Crystal record: SrMgZn2H4F4 (Cmmm)

This crystal was derived from SrMgZn2F8 (Cmmm) by replacing 50% of the F by H in an ordered pattern.

How was it computed?
Structure relaxed by HSE06 in our DFT code. Relaxed separately: r2SCAN (our DFT code) and the machine-learned potential PET-MAD-S 1.6+D3(BJ).

Computing times, on virtual CPUs of a shared AMD EPYC server
Method | k-points | One run
HSE06 (our DFT code) | 5×5×4 | 41 s on 2 CPUs
r2SCAN (our DFT code) | 5×5×4 | 35 s on 1 CPU
mBEEF (VASP) | 5×5×4 | not given
GLLB-SC (GPAW) | 5×5×4 | not given
DD-RSH-CAM (VASP) | 3×3×2 | not given
HSE06+BSE (VASP) | 5×5×4 | not given
PET-MAD-S 1.6+D3(BJ) | n/a | under 1 s on 1 CPU
One run is the wall time to compute the 12-atom cell from scratch, at fixed geometry with those k-points, plus any analysis of its bands, orbitals and charges, which differs between methods. One run of DD-RSH-CAM (VASP) leaves out the run for its permittivity. The time of a method with +BSE in its name includes its semilocal bands and screening, but not the run whose gap it borrows.

The cell's proportions changed by 34% as it relaxed. A machine-learned potential finds that this structure, once disturbed, distorts and gains at least 46 meV per atom.

Where are the atoms?
data_SrMgZn2H4F4
_symmetry_space_group_name_H-M 'Cmmm'
_symmetry_Int_Tables_number 65
_cell_length_a 5.692
_cell_length_b 7.093
_cell_length_c 7.275
_cell_angle_alpha 90
_cell_angle_beta 90
_cell_angle_gamma 90
loop_
_atom_site_label
_atom_site_fract_x
_atom_site_fract_y
_atom_site_fract_z
F1 0 0.3267 0
F2 0 0.2724 0.5
H1 0.2184 0 0.2838
Mg1 0 0 0.5
Zn1 0 0.5 0.2745
Sr1 0 0 0

What does the calculation predict?
Property | Method and value
Band gap (eV) | HSE06 gives 4.77, r2SCAN gives 3.76
Formation energy (eV/atom) | HSE06 gives −1.594, r2SCAN gives −1.674, PET-MAD-S 1.6+D3(BJ) gives −1.689
Volume per atom (Å³) | HSE06 gives 12.24, r2SCAN gives 11.97, PET-MAD-S 1.6+D3(BJ) gives 11.75
Harmonic-mean electron mass (m_e) | r2SCAN gives 0.422
Harmonic-mean hole mass (m_e) | r2SCAN gives 1.68

In HSE06 the gap is indirect. The hybrid DD-RSH-CAM in the program VASP disagrees on the band gap, giving 7.16 eV. Excitons were added by the Bethe-Salpeter equation (HSE06+BSE, in VASP), on r2SCAN bands moved rigidly to the gap of HSE06. The equation's k-mesh and limited bands can put its refractive index 5% off, or 10% near the absorption edge. HSE06's gap is often 1 to 3 eV too narrow in a wide-gap crystal, and about 1 eV in a thin film, which puts the excitons too low by as much, and an index up to 15% too high. In HSE06+BSE, the mean refractive index at 589 nm is 1.80.

What is known of its stability?
At 0 K, HSE06 finds it unstable, with imaginary vibration at the zone centre (down to 133i cm⁻¹).